Crystal record: Al7P4Sb3 (R3)

The starting structure is that of AlP (F-43m), with 3/7 of the P replaced by Sb in one ordered arrangement.

Method
HSE06: hybrid DFT (VASP), gave the structure
r2SCAN: meta-GGA DFT (VASP), relaxed for itself
PET-OMat-S: machine-learned potential, relaxed for itself

Computing times, on virtual CPUs of a shared Intel Xeon server
Method | k-points | One run
HSE06 (VASP) | 3×3×3 | 5.1 min on 4 CPUs
r2SCAN (VASP) | 4×4×4 | 3.9 min on 1 CPU
mBJ (VASP) | 4×4×4 | 2.3 min on 1 CPU
TPSSh (VASP) | 2×2×2 | 3 min on 1 CPU
PET-OMat-S | n/a | under 1 s on 1 CPU
One run is the wall time to compute the 14-atom cell from scratch, at fixed geometry with those k-points, plus any analysis of its bands, orbitals and charges, which differs between methods. Semilocal runs correct the energies, forces and stresses of HSE06 (VASP) for a coarse k-mesh, and a single run's time leaves them out.

Spin-orbit coupling is left out of the properties listed below, though the crystal holds Sb. The formation energy's elemental references include orthorhombic P. The HSE06 k-mesh is coarse, which can put its gap about 0.05 eV off.

Properties
Property | Method and value
Band gap (eV) | HSE06 gives 1.87, r2SCAN gives 1.56
Formation energy (eV/atom) | HSE06 gives −0.492, r2SCAN gives −0.489, PET-OMat-S gives −0.385
Volume per atom (Å³) | HSE06 gives 23.84, r2SCAN gives 23.93, PET-OMat-S gives 24.37
Bulk modulus (GPa) | PET-OMat-S gives 65

In HSE06 the gap is indirect; the valence edge is mainly Sb p and P p. SG4 typically makes a semiconductor's gap 1.2 eV too narrow. SG4 in the program VASP disagrees on the band gap, giving 1.08 eV.

Stability
At 0 K, PBEsol in the program VASP finds no imaginary vibration at the zone centre.

Structure
data_Al7P4Sb3
_symmetry_space_group_name_H-M 'R3'
_symmetry_Int_Tables_number 146
_cell_length_a 10.765
_cell_length_b 10.765
_cell_length_c 9.975
_cell_angle_alpha 90
_cell_angle_beta 90
_cell_angle_gamma 120
loop_
_atom_site_label
_atom_site_fract_x
_atom_site_fract_y
_atom_site_fract_z
Al1 0 0 0.9933
Al2 0.4127 0.2822 0.0168
Al3 0.2317 0.0626 0.319
P1 0.4313 0.2875 0.2557
P2 0 0 0.2332
Sb1 0.1426 0.4257 0.2497